Relaxed structures: Mg5Zn2O7

In Mg5Zn2O7, every Mg atom was replaced by Ca, Cu, Cd or Sn. Each began in the structure of Mg5Zn2O7, and the atoms and the lattice relaxed within its symmetry.

Mg5Zn2O7 (C2/m), relaxed in PBEsol:
{"group": "C2/m", "cell": {"a": 9.471, "b": 4.227, "c": 6.679, "beta": 98.06}, "sites": [["Mg", "2d", 0, 0.5, 0.5], ["Mg", "4i", 0.0738, 0, 0.2138], ["Mg", "4i", 0.2122, 0, 0.6446], ["O", "2c", 0, 0, 0.5], ["O", "4i", 0.0746, 0.5, 0.2187], ["O", "4i", 0.1397, 0, 0.9271], ["O", "4i", 0.2144, 0.5, 0.6404], ["Zn", "4i", 0.142, 0.5, 0.9282]]}

Sn5Zn2O7 (C2/m), unstable to distortion according to a learned potential, relaxed in r2SCAN:
{"group": "C2/m", "cell": {"a": 14.63, "b": 4.752, "c": 7.466, "beta": 118.06}, "sites": [["O", "2c", 0, 0, 0.5], ["O", "4i", 0.0606, 0.5, 0.2186], ["O", "4i", 0.0746, 0, 0.9397], ["O", "4i", 0.1724, 0.5, 0.8551], ["Sn", "2d", 0, 0.5, 0.5], ["Sn", "4i", 0.0935, 0, 0.2667], ["Sn", "4i", 0.1768, 0, 0.8063], ["Zn", "4i", 0.0893, 0.5, 0.9884]]}
